Computed properties of Pd2SnSe3 (P-3m1)

The starting structure is a calculated one from the Alexandria database (agm002185394).

Method
r2SCAN: meta-GGA DFT (our DFT code), gave the structure
HSE06: hybrid DFT (our DFT code), at the r2SCAN geometry
PBEsol: plane-wave DFT (our DFT code), relaxed for itself
PET-OMat-S: machine-learned potential, relaxed for itself

Computing times, on virtual CPUs of a shared AMD EPYC server
Method | k-points | One run
r2SCAN (our DFT code) | 5×5×6 | 76 s on 1 CPU
r2SCAN (VASP) | 5×5×6 | not given
PBEsol (our DFT code) | 5×5×6 | 52 s on 1 CPU
OFR2 (VASP) | 5×5×6 | not given
r2SCAN+SOC (our DFT code) | 5×5×6 | 56 s on 4 CPUs
HSE06 (our DFT code) | 5×5×6 | 61 s on 8 CPUs
HISS (our DFT code) | 5×5×6 | 52 s on 8 CPUs
PET-OMat-S | n/a | 1 s on 1 CPU
One run is the wall time to compute the 12-atom cell from scratch, at fixed geometry with those k-points, plus any analysis of its bands, orbitals and charges, which differs between methods.

HSE06 tends to make a metal's bands too wide and its moments too large, so a GGA is often nearer to measurement. The density of states is a broadened average over interpolated bands, and can be 20% or more from the value at the Fermi level itself.

Properties
Property | r2SCAN | HSE06 | PBEsol | PET-OMat-S
Formation energy (eV/atom) | −0.382 | n/a | −0.394 | −0.378
Volume per atom (Å³) | 21.23 | n/a | 20.35 | 21.94
Bulk modulus (GPa) | n/a | n/a | 67 | 53
Density of states within 0.4 eV of E_F (states/eV per atom) | 0.49 | 0.43 | 0.49 | n/a
Shear modulus (GPa) | n/a | n/a | 24 | 18
Debye temperature from elasticity (K) | n/a | n/a | 217 | 190
Highest phonon at Γ (cm⁻¹) | n/a | n/a | 225 | 226

It has no band gap in r2SCAN, and the states at the Fermi level are mainly Se p and Pd d. It has none in HSE06 or HISS either.

Stability
At 0 K, PBEsol finds no imaginary vibration at the zone centre.

Structure
data_Pd2SnSe3
_symmetry_space_group_name_H-M 'P-3m1'
_symmetry_Int_Tables_number 164
_cell_length_a 7.587
_cell_length_b 7.587
_cell_length_c 5.112
_cell_angle_alpha 90
_cell_angle_beta 90
_cell_angle_gamma 120
loop_
_atom_site_label
_atom_site_fract_x
_atom_site_fract_y
_atom_site_fract_z
Se1 0.1738 0.3476 0.2511
Pd1 0 0 0
Pd2 0 0.5 0
Sn1 0.6667 0.3333 0.3595